Relaxed structures: MgHgSi2As4

In MgHgSi2As4, one Si atom in 16 (site 2 of 2) was replaced by Ga or Sb. All runs used one cell of 64 atoms, in which the atoms and the lattice relaxed.

MgHgSi2As4 (I-4), relaxed in SOGGA (VASP):
{"group": "I-4", "cell": {"a": 5.875, "c": 10.82}, "sites": [["As", "8g", 0.2134, 0.747, 0.623], ["Hg", "2c", 0, 0.5, 0.25], ["Mg", "2a", 0, 0, 0], ["Si", "2b", 0, 0, 0.5], ["Si", "2d", 0, 0.5, 0.75]]}

MgHgSi2As4 (I-4), relaxed in r2SCAN+D3(BJ) (our DFT code):
{"group": "I-4", "cell": {"a": 5.872, "c": 10.808}, "sites": [["As", "8g", 0.212, 0.7455, 0.6224], ["Hg", "2c", 0, 0.5, 0.25], ["Mg", "2a", 0, 0, 0], ["Si", "2b", 0, 0, 0.5], ["Si", "2d", 0, 0.5, 0.75]]}

Ga substituting for Si (site 2 of 2) in MgHgSi2As4 (I-4), 1 in 16, relaxed in r2SCAN (our DFT code):
{"group": "I-4", "cell": {"a": 11.803, "c": 21.836}, "sites": [["As", "8g", 0.1053, 0.3768, 0.1866], ["As", "8g", 0.1057, 0.8763, 0.6868], ["As", "8g", 0.1067, 0.877, 0.1862], ["As", "8g", 0.1082, 0.3747, 0.6834], ["As", "8g", 0.1258, 0.1453, 0.063], ["As", "8g", 0.126, 0.645, 0.5643], ["As", "8g", 0.1275, 0.6436, 0.0633], ["As", "8g", 0.1283, 0.1414, 0.563], ["Ga", "2d", 0, 0.5, 0.75], ["Hg", "2a", 0, 0, 0], ["Hg", "2b", 0, 0, 0.5], ["Hg", "4f", 0, 0.5, 0.5009], ["Hg", "8g", 0.248, 0.2513, 0.7483], ["Mg", "8g", 0.0008, 0.2503, 0.3741], ["Mg", "8g", 0.001, 0.7506, 0.8761], ["Si", "2c", 0, 0.5, 0.25], ["Si", "4e", 0, 0, 0.2498], ["Si", "8g", 0.001, 0.7497, 0.125], ["Si", "8g", 0.0026, 0.248, 0.6246], ["Si", "8g", 0.2488, 0.7497, 0.5002]]}

Ga substituting for Si (site 2 of 2) in MgHgSi2As4 (I-4), 1 in 16, relaxed in PBEsol (our DFT code):
{"group": "I-4", "cell": {"a": 11.768, "c": 21.796}, "sites": [["As", "8g", 0.1059, 0.3762, 0.1868], ["As", "8g", 0.1064, 0.8756, 0.6872], ["As", "8g", 0.1077, 0.8765, 0.1864], ["As", "8g", 0.1092, 0.3745, 0.6838], ["As", "8g", 0.1251, 0.1447, 0.0627], ["As", "8g", 0.1254, 0.6444, 0.5642], ["As", "8g", 0.127, 0.6425, 0.0629], ["As", "8g", 0.1279, 0.1404, 0.5629], ["Ga", "2d", 0, 0.5, 0.75], ["Hg", "2a", 0, 0, 0], ["Hg", "2b", 0, 0, 0.5], ["Hg", "4f", 0, 0.5, 0.5011], ["Hg", "8g", 0.2482, 0.2509, 0.7483], ["Mg", "8g", 0.001, 0.2503, 0.3739], ["Mg", "8g", 0.0011, 0.7508, 0.8763], ["Si", "2c", 0, 0.5, 0.25], ["Si", "4e", 0, 0, 0.2497], ["Si", "8g", 0.0013, 0.7496, 0.1249], ["Si", "8g", 0.0029, 0.248, 0.6247], ["Si", "8g", 0.2486, 0.7498, 0.5002]]}

Ga substituting for Si (site 2 of 2) in MgHgSi2As4 (I-4), 1 in 16, relaxed in SOGGA (VASP):
{"group": "I-4", "cell": {"a": 11.753, "c": 21.708}, "sites": [["As", "8g", 0.1059, 0.3761, 0.1868], ["As", "8g", 0.1064, 0.8754, 0.6874], ["As", "8g", 0.1078, 0.8764, 0.1864], ["As", "8g", 0.1094, 0.3746, 0.6839], ["As", "8g", 0.125, 0.1448, 0.0626], ["As", "8g", 0.1252, 0.6444, 0.5643], ["As", "8g", 0.127, 0.6423, 0.0628], ["As", "8g", 0.1279, 0.1402, 0.5629], ["Ga", "2d", 0, 0.5, 0.75], ["Hg", "2a", 0, 0, 0], ["Hg", "2b", 0, 0, 0.5], ["Hg", "4f", 0, 0.5, 0.5012], ["Hg", "8g", 0.2483, 0.2508, 0.7484], ["Mg", "8g", 0.0011, 0.2503, 0.3737], ["Mg", "8g", 0.0011, 0.7509, 0.8764], ["Si", "2c", 0, 0.5, 0.25], ["Si", "4e", 0, 0, 0.2496], ["Si", "8g", 0.0014, 0.7495, 0.1248], ["Si", "8g", 0.003, 0.2479, 0.6247], ["Si", "8g", 0.2485, 0.7498, 0.5002]]}

Ga substituting for Si (site 2 of 2) in MgHgSi2As4 (I-4), 1 in 16, relaxed in r2SCAN+D3(BJ) (our DFT code):
{"group": "I-4", "cell": {"a": 11.745, "c": 21.696}, "sites": [["As", "8g", 0.1055, 0.3768, 0.1866], ["As", "8g", 0.1058, 0.8765, 0.6868], ["As", "8g", 0.1069, 0.8771, 0.1861], ["As", "8g", 0.1085, 0.3748, 0.6834], ["As", "8g", 0.1259, 0.1451, 0.063], ["As", "8g", 0.1261, 0.6449, 0.5644], ["As", "8g", 0.1276, 0.6433, 0.0633], ["As", "8g", 0.1285, 0.1412, 0.5631], ["Ga", "2d", 0, 0.5, 0.75], ["Hg", "2a", 0, 0, 0], ["Hg", "2b", 0, 0, 0.5], ["Hg", "4f", 0, 0.5, 0.5009], ["Hg", "8g", 0.248, 0.2513, 0.7485], ["Mg", "8g", 0.0008, 0.2504, 0.374], ["Mg", "8g", 0.001, 0.7506, 0.8761], ["Si", "2c", 0, 0.5, 0.25], ["Si", "4e", 0, 0, 0.2497], ["Si", "8g", 0.001, 0.7496, 0.1249], ["Si", "8g", 0.0027, 0.248, 0.6246], ["Si", "8g", 0.2488, 0.7498, 0.5002]]}

Ga substituting for Si (site 2 of 2) in MgHgSi2As4 (I-4), 1 in 16, relaxed in HSE06 (VASP):
{"group": "I-4", "cell": {"a": 11.783, "c": 21.845}, "sites": [["As", "8g", 0.1051, 0.3768, 0.1865], ["As", "8g", 0.1056, 0.8762, 0.6869], ["As", "8g", 0.1067, 0.8769, 0.1863], ["As", "8g", 0.1085, 0.3742, 0.6834], ["As", "8g", 0.1256, 0.1454, 0.0629], ["As", "8g", 0.1258, 0.6451, 0.5642], ["As", "8g", 0.1274, 0.6437, 0.0632], ["As", "8g", 0.1282, 0.1414, 0.563], ["Ga", "2d", 0, 0.5, 0.75], ["Hg", "2a", 0, 0, 0], ["Hg", "2b", 0, 0, 0.5], ["Hg", "4f", 0, 0.5, 0.5008], ["Hg", "8g", 0.2484, 0.251, 0.7484], ["Mg", "8g", 0.0009, 0.2503, 0.3741], ["Mg", "8g", 0.0011, 0.7505, 0.8761], ["Si", "2c", 0, 0.5, 0.25], ["Si", "4e", 0, 0, 0.2498], ["Si", "8g", 0.0011, 0.7497, 0.1249], ["Si", "8g", 0.0027, 0.2479, 0.6245], ["Si", "8g", 0.2487, 0.7497, 0.5002]]}

Sb substituting for Si (site 2 of 2) in MgHgSi2As4 (I-4), 1 in 16, relaxed in r2SCAN (our DFT code) (doubtful: the k-mesh, or the interpolation on it, may be too coarse):
{"group": "I-4", "cell": {"a": 11.87, "c": 21.864}, "sites": [["As", "8g", 0.1042, 0.3781, 0.186], ["As", "8g", 0.1048, 0.8769, 0.6866], ["As", "8g", 0.105, 0.8774, 0.1853], ["As", "8g", 0.1193, 0.3649, 0.6795], ["As", "8g", 0.1246, 0.6458, 0.5636], ["As", "8g", 0.1257, 0.1464, 0.0626], ["As", "8g", 0.1274, 0.6443, 0.0635], ["As", "8g", 0.1292, 0.1407, 0.5627], ["Hg", "2a", 0, 0, 0], ["Hg", "2b", 0, 0, 0.5], ["Hg", "4f", 0, 0.5, 0.0004], ["Hg", "8g", 0.2443, 0.746, 0.2478], ["Mg", "8g", 0.0014, 0.2506, 0.3743], ["Mg", "8g", 0.0024, 0.2464, 0.879], ["Sb", "2d", 0, 0.5, 0.75], ["Si", "2c", 0, 0.5, 0.25], ["Si", "4e", 0, 0, 0.2496], ["Si", "8g", 0.0003, 0.7492, 0.1246], ["Si", "8g", 0.0016, 0.2448, 0.6229], ["Si", "8g", 0.2489, 0.7499, 0.5005]]}

Sb substituting for Si (site 2 of 2) in MgHgSi2As4 (I-4), 1 in 16, relaxed in PBEsol (our DFT code) (doubtful: the k-mesh, or the interpolation on it, may be too coarse):
{"group": "I-4", "cell": {"a": 11.836, "c": 21.816}, "sites": [["As", "8g", 0.1051, 0.3776, 0.1862], ["As", "8g", 0.1055, 0.876, 0.6871], ["As", "8g", 0.1058, 0.8768, 0.1855], ["As", "8g", 0.1208, 0.3649, 0.6795], ["As", "8g", 0.1236, 0.6452, 0.5632], ["As", "8g", 0.1251, 0.1457, 0.0624], ["As", "8g", 0.1268, 0.6433, 0.0632], ["As", "8g", 0.1289, 0.1397, 0.5626], ["Hg", "2a", 0, 0, 0], ["Hg", "2b", 0, 0, 0.5], ["Hg", "4f", 0, 0.5, 0.0004], ["Hg", "8g", 0.2445, 0.7465, 0.2481], ["Mg", "8g", 0.0017, 0.2506, 0.374], ["Mg", "8g", 0.0032, 0.2461, 0.8795], ["Sb", "2d", 0, 0.5, 0.75], ["Si", "2c", 0, 0.5, 0.25], ["Si", "4e", 0, 0, 0.2495], ["Si", "8g", 0.0003, 0.7491, 0.1246], ["Si", "8g", 0.0018, 0.2448, 0.623], ["Si", "8g", 0.2488, 0.75, 0.5004]]}

Sb substituting for Si (site 2 of 2) in MgHgSi2As4 (I-4), 1 in 16, relaxed in SOGGA (VASP) (doubtful: the k-mesh, or the interpolation on it, may be too coarse):
{"group": "I-4", "cell": {"a": 11.822, "c": 21.713}, "sites": [["As", "8g", 0.1052, 0.3775, 0.1863], ["As", "8g", 0.1054, 0.8757, 0.6872], ["As", "8g", 0.1058, 0.8767, 0.1855], ["As", "8g", 0.1214, 0.3652, 0.6794], ["As", "8g", 0.1232, 0.6453, 0.5632], ["As", "8g", 0.1249, 0.1459, 0.0622], ["As", "8g", 0.1268, 0.6431, 0.0632], ["As", "8g", 0.1289, 0.1395, 0.5627], ["Hg", "2a", 0, 0, 0], ["Hg", "2b", 0, 0, 0.5], ["Hg", "4f", 0, 0.5, 0.0005], ["Hg", "8g", 0.2444, 0.7466, 0.2481], ["Mg", "8g", 0.0019, 0.2505, 0.3738], ["Mg", "8g", 0.0035, 0.2459, 0.88], ["Sb", "2d", 0, 0.5, 0.75], ["Si", "2c", 0, 0.5, 0.25], ["Si", "4e", 0, 0, 0.2494], ["Si", "8g", 0.0003, 0.7489, 0.1246], ["Si", "8g", 0.002, 0.2448, 0.6231], ["Si", "8g", 0.2487, 0.7501, 0.5005]]}

Sb substituting for Si (site 2 of 2) in MgHgSi2As4 (I-4), 1 in 16, relaxed in r2SCAN+D3(BJ) (our DFT code) (doubtful: the k-mesh, or the interpolation on it, may be too coarse):
{"group": "I-4", "cell": {"a": 11.814, "c": 21.71}, "sites": [["As", "8g", 0.1045, 0.3781, 0.186], ["As", "8g", 0.1048, 0.8769, 0.6866], ["As", "8g", 0.1051, 0.8776, 0.1852], ["As", "8g", 0.12, 0.3652, 0.6794], ["As", "8g", 0.1244, 0.6457, 0.5637], ["As", "8g", 0.1257, 0.1463, 0.0626], ["As", "8g", 0.1275, 0.644, 0.0635], ["As", "8g", 0.1294, 0.1404, 0.5627], ["Hg", "2a", 0, 0, 0], ["Hg", "2b", 0, 0, 0.5], ["Hg", "4f", 0, 0.5, 0.0004], ["Hg", "8g", 0.2443, 0.7461, 0.2477], ["Mg", "8g", 0.0014, 0.2506, 0.3742], ["Mg", "8g", 0.0026, 0.2463, 0.8792], ["Sb", "2d", 0, 0.5, 0.75], ["Si", "2c", 0, 0.5, 0.25], ["Si", "4e", 0, 0, 0.2496], ["Si", "8g", 0.0002, 0.7491, 0.1246], ["Si", "8g", 0.0018, 0.2448, 0.6229], ["Si", "8g", 0.2488, 0.7499, 0.5006]]}

Sb substituting for Si (site 2 of 2) in MgHgSi2As4 (I-4), 1 in 16, relaxed in HSE06 (VASP) (doubtful: the k-mesh, or the interpolation on it, may be too coarse):
{"group": "I-4", "cell": {"a": 11.846, "c": 21.887}, "sites": [["As", "8g", 0.1041, 0.378, 0.186], ["As", "8g", 0.1048, 0.8766, 0.6867], ["As", "8g", 0.105, 0.8771, 0.1856], ["As", "8g", 0.1188, 0.3654, 0.6796], ["As", "8g", 0.1245, 0.6459, 0.5634], ["As", "8g", 0.1255, 0.1464, 0.0626], ["As", "8g", 0.1272, 0.6443, 0.0634], ["As", "8g", 0.129, 0.1408, 0.5627], ["Hg", "2a", 0, 0, 0], ["Hg", "2b", 0, 0, 0.5], ["Hg", "4f", 0, 0.5, 0.0004], ["Hg", "8g", 0.2447, 0.7462, 0.2483], ["Mg", "8g", 0.0014, 0.2506, 0.3743], ["Mg", "8g", 0.0026, 0.2462, 0.879], ["Sb", "2d", 0, 0.5, 0.75], ["Si", "2c", 0, 0.5, 0.25], ["Si", "4e", 0, 0, 0.2497], ["Si", "8g", 0.0004, 0.7493, 0.1246], ["Si", "8g", 0.0014, 0.2449, 0.6229], ["Si", "8g", 0.249, 0.7499, 0.5004]]}
